Trigonal HfTi3Zn2 from first principles

This crystal was modelled from HfTi3Al2 (P-3m1) by replacing Al by Zn.

Method
The geometry is from PBEsol (our DFT code, 420 eV cutoff) under symmetry constraints. Single-point runs followed with the hybrid HSE06 (our DFT code). Values from the machine-learned potential MACE-MPA-0 and r2SCAN (VASP) follow a separate relaxation.

Computing times, on virtual CPUs of a shared AMD EPYC server
Method | k-points | One run
PBEsol (our DFT code) | 9×9×6 | 47 s on 1 CPU
r2SCAN (VASP) | 9×9×6 | not given
r2SCAN-L (VASP) | 9×9×6 | not given
HSE06 (our DFT code) | 9×9×6 | 72 s on 12 CPUs
MACE-MPA-0 | n/a | under 1 s on 1 CPU
One run is the wall time to compute the 6-atom cell from scratch, at fixed geometry with those k-points, plus any analysis of its bands, orbitals and charges, which differs between methods.

HSE06 tends to make a metal's bands too wide and its moments too large, so a GGA is often nearer to measurement. The density of states is a broadened average over interpolated bands, and can be 20% or more from the value at the Fermi level itself. The spins were started parallel, and another order may lie lower.

Structure
data_HfTi3Zn2
_symmetry_space_group_name_H-M 'P-3m1'
_symmetry_Int_Tables_number 164
_cell_length_a 4.512
_cell_length_b 4.512
_cell_length_c 5.562
_cell_angle_alpha 90
_cell_angle_beta 90
_cell_angle_gamma 120
loop_
_atom_site_label
_atom_site_fract_x
_atom_site_fract_y
_atom_site_fract_z
Zn1 0.6667 0.3333 0.2455
Ti1 0 0 0.5
Ti2 0.3333 0.6667 0.2678
Hf1 0 0 0

Properties
Property | Method and value
Formation energy (eV/atom) | PBEsol gives −0.100, MACE-MPA-0 gives −0.122
Spin moment per atom (μB) | PBEsol gives 0.14, HSE06 gives 0.66, r2SCAN gives 0.65
Volume per atom (Å³) | PBEsol gives 16.35, MACE-MPA-0 gives 16.97
Bulk modulus (GPa) | PBEsol gives 117, MACE-MPA-0 gives 114
Density of states at E_F (states/eV per atom) | PBEsol gives 1.49, HSE06 gives 0.31, r2SCAN gives 0.58
Shear modulus (GPa) | PBEsol gives 48, MACE-MPA-0 gives 60

It has no band gap in PBEsol, and the states at the Fermi level are mainly Ti d. It has none in HSE06 either. With 12×12×9 k-points in place of 9×9×6, PBEsol gives a spin moment per atom of 0.11 μB.

Stability
At 0 K, PBEsol finds no imaginary vibration at the zone centre.